Relaxed structures: TaFe4Zn

In TaFe4Zn, one Ta atom in 4 was replaced by Sc, Zr or Mo. All runs used one cell of 24 atoms, in which the atoms and the lattice relaxed.

TaFe4Zn (F-43m), spin-polarized, relaxed in GAM (VASP):
{"group": "F-43m", "cell": {"a": 6.821}, "sites": [["Fe", "16e", 0.1248, 0.1248, 0.3752], ["Ta", "4a", 0, 0, 0], ["Zn", "4d", 0.25, 0.25, 0.75]]}

Sc substituting for Ta in TaFe4Zn (F-43m), 1 in 4, spin-polarized, relaxed in r2SCAN (our DFT code):
{"group": "P-43m", "cell": {"a": 6.774}, "sites": [["Fe", "4e", 0.377, 0.377, 0.377], ["Fe", "12i", 0.1274, 0.1274, 0.3787], ["Sc", "1a", 0, 0, 0], ["Ta", "3c", 0, 0.5, 0.5], ["Zn", "4e", 0.2493, 0.2493, 0.7507]]}

Sc substituting for Ta in TaFe4Zn (F-43m), 1 in 4, spin-polarized, relaxed in PBEsol (VASP):
{"group": "P-43m", "cell": {"a": 6.635}, "sites": [["Fe", "4e", 0.3767, 0.3767, 0.3767], ["Fe", "12i", 0.1264, 0.1264, 0.3794], ["Sc", "1a", 0, 0, 0], ["Ta", "3c", 0, 0.5, 0.5], ["Zn", "4e", 0.249, 0.249, 0.751]]}

Sc substituting for Ta in TaFe4Zn (F-43m), 1 in 4, spin-polarized, relaxed in GAM (VASP):
{"group": "P-43m", "cell": {"a": 6.884}, "sites": [["Fe", "4e", 0.3758, 0.3758, 0.3758], ["Fe", "12i", 0.1278, 0.1278, 0.379], ["Sc", "1a", 0, 0, 0], ["Ta", "3c", 0, 0.5, 0.5], ["Zn", "4e", 0.2512, 0.2512, 0.7488]]}

Sc substituting for Ta in TaFe4Zn (F-43m), 1 in 4, spin-polarized, relaxed in LDA (our DFT code):
{"group": "P-43m", "cell": {"a": 6.556}, "sites": [["Fe", "4e", 0.3766, 0.3766, 0.3766], ["Fe", "12i", 0.1262, 0.1262, 0.3793], ["Sc", "1a", 0, 0, 0], ["Ta", "3c", 0, 0.5, 0.5], ["Zn", "4e", 0.2488, 0.2488, 0.7512]]}

Sc substituting for Ta in TaFe4Zn (F-43m), 1 in 4, spin-polarized, relaxed in HSE06 (our DFT code) (doubtful):
{"group": "P-43m", "cell": {"a": 6.981}, "sites": [["Fe", "4e", 0.3742, 0.3742, 0.3742], ["Fe", "12i", 0.1283, 0.1283, 0.3761], ["Sc", "1a", 0, 0, 0], ["Ta", "3c", 0, 0.5, 0.5], ["Zn", "4e", 0.2515, 0.2515, 0.7485]]}

Zr substituting for Ta in TaFe4Zn (F-43m), 1 in 4, spin-polarized, relaxed in r2SCAN (our DFT code):
{"group": "P-43m", "cell": {"a": 6.766}, "sites": [["Fe", "4e", 0.3764, 0.3764, 0.3764], ["Fe", "12i", 0.1267, 0.1267, 0.379], ["Ta", "3c", 0, 0.5, 0.5], ["Zn", "4e", 0.2517, 0.2517, 0.7483], ["Zr", "1a", 0, 0, 0]]}

Zr substituting for Ta in TaFe4Zn (F-43m), 1 in 4, spin-polarized, relaxed in PBEsol (VASP):
{"group": "P-43m", "cell": {"a": 6.644}, "sites": [["Fe", "4e", 0.3763, 0.3763, 0.3763], ["Fe", "12i", 0.1264, 0.1264, 0.3792], ["Ta", "3c", 0, 0.5, 0.5], ["Zn", "4e", 0.2513, 0.2513, 0.7487], ["Zr", "1a", 0, 0, 0]]}

Zr substituting for Ta in TaFe4Zn (F-43m), 1 in 4, spin-polarized, relaxed in GAM (VASP):
{"group": "P-43m", "cell": {"a": 6.875}, "sites": [["Fe", "4e", 0.3757, 0.3757, 0.3757], ["Fe", "12i", 0.1274, 0.1274, 0.3788], ["Ta", "3c", 0, 0.5, 0.5], ["Zn", "4e", 0.2519, 0.2519, 0.7481], ["Zr", "1a", 0, 0, 0]]}

Zr substituting for Ta in TaFe4Zn (F-43m), 1 in 4, spin-polarized, relaxed in LDA (our DFT code):
{"group": "P-43m", "cell": {"a": 6.566}, "sites": [["Fe", "4e", 0.3764, 0.3764, 0.3764], ["Fe", "12i", 0.1262, 0.1262, 0.3795], ["Ta", "3c", 0, 0.5, 0.5], ["Zn", "4e", 0.2514, 0.2514, 0.7486], ["Zr", "1a", 0, 0, 0]]}

Zr substituting for Ta in TaFe4Zn (F-43m), 1 in 4, spin-polarized, relaxed in HSE06 (our DFT code) (doubtful):
{"group": "P-43m", "cell": {"a": 6.98}, "sites": [["Fe", "4e", 0.3751, 0.3751, 0.3751], ["Fe", "12i", 0.1288, 0.1288, 0.3762], ["Ta", "3c", 0, 0.5, 0.5], ["Zn", "4e", 0.252, 0.252, 0.748], ["Zr", "1a", 0, 0, 0]]}

Mo substituting for Ta in TaFe4Zn (F-43m), 1 in 4, spin-polarized, relaxed in r2SCAN (our DFT code) (doubtful):
{"group": "P-43m", "cell": {"a": 6.727}, "sites": [["Fe", "4e", 0.3754, 0.3754, 0.3754], ["Fe", "12i", 0.124, 0.124, 0.3752], ["Mo", "1a", 0, 0, 0], ["Ta", "3c", 0, 0.5, 0.5], ["Zn", "4e", 0.2492, 0.2492, 0.7508]]}

Mo substituting for Ta in TaFe4Zn (F-43m), 1 in 4, spin-polarized, relaxed in PBEsol (VASP) (doubtful):
{"group": "P-43m", "cell": {"a": 6.605}, "sites": [["Fe", "4e", 0.3752, 0.3752, 0.3752], ["Fe", "12i", 0.1239, 0.1239, 0.3742], ["Mo", "1a", 0, 0, 0], ["Ta", "3c", 0, 0.5, 0.5], ["Zn", "4e", 0.249, 0.249, 0.751]]}

Mo substituting for Ta in TaFe4Zn (F-43m), 1 in 4, spin-polarized, relaxed in GAM (VASP) (doubtful):
{"group": "P-43m", "cell": {"a": 6.809}, "sites": [["Fe", "4e", 0.3749, 0.3749, 0.3749], ["Fe", "12i", 0.1244, 0.1244, 0.3754], ["Mo", "1a", 0, 0, 0], ["Ta", "3c", 0, 0.5, 0.5], ["Zn", "4e", 0.2494, 0.2494, 0.7506]]}

Mo substituting for Ta in TaFe4Zn (F-43m), 1 in 4, spin-polarized, relaxed in LDA (our DFT code):
{"group": "P-43m", "cell": {"a": 6.52}, "sites": [["Fe", "4e", 0.3757, 0.3757, 0.3757], ["Fe", "12i", 0.1233, 0.1233, 0.3743], ["Mo", "1a", 0, 0, 0], ["Ta", "3c", 0, 0.5, 0.5], ["Zn", "4e", 0.2491, 0.2491, 0.7509]]}
